Relaxed structures: Ge

Films of Ge with (001) faces were cut to different thicknesses. Hydrogen caps every broken bond. The in-plane lattice was held at the bulk's, and all atoms relaxed.

The (001) surface of Ge (Fd-3m), 4.3 Å film, hydrogen-capped, relaxed in PBE (GPAW):
7
Lattice="4.0769 0 0 0 4.0769 0 0 0 17.6802" pbc="T T F"
H 1.227 0 6.501
H 2.85 0 6.501
Ge 0 0 7.449
Ge 0 2.038 8.84
Ge 2.038 2.038 10.231
H 2.038 0.811 11.179
H 2.038 3.266 11.179

The (001) surface of Ge (Fd-3m), 7.2 Å film, hydrogen-capped, relaxed in PBE (GPAW):
9
Lattice="4.0769 0 0 0 4.0769 0 0 0 20.5591" pbc="T T F"
H 1.23 0 6.505
H 2.847 0 6.505
Ge 0 0 7.455
Ge 0 2.038 8.852
Ge 2.038 2.038 10.28
Ge 2.038 0 11.707
Ge 0 0 13.104
H 0 1.23 14.054
H 0 2.847 14.054

The (001) surface of Ge (Fd-3m), 10.1 Å film, hydrogen-capped, relaxed in PBE (GPAW):
11
Lattice="4.0769 0 0 0 4.0769 0 0 0 23.4379" pbc="T T F"
H 1.23 0 6.506
H 2.847 0 6.506
Ge 0 0 7.456
Ge 0 2.038 8.855
Ge 2.038 2.038 10.287
Ge 2.038 0 11.719
Ge 0 0 13.151
Ge 0 2.038 14.583
Ge 2.038 2.038 15.982
H 2.038 0.809 16.932
H 2.038 3.268 16.932

The (001) surface of Ge (Fd-3m), 13.0 Å film, hydrogen-capped, relaxed in PBE (GPAW):
13
Lattice="4.0769 0 0 0 4.0769 0 0 0 26.3168" pbc="T T F"
H 1.23 0 6.506
H 2.847 0 6.506
Ge 0 0 7.456
Ge 0 2.038 8.856
Ge 2.038 2.038 10.288
Ge 2.038 0 11.722
Ge 0 0 13.158
Ge 0 2.038 14.595
Ge 2.038 2.038 16.029
Ge 2.038 0 17.461
Ge 0 0 18.861
H 0 1.23 19.811
H 0 2.847 19.811
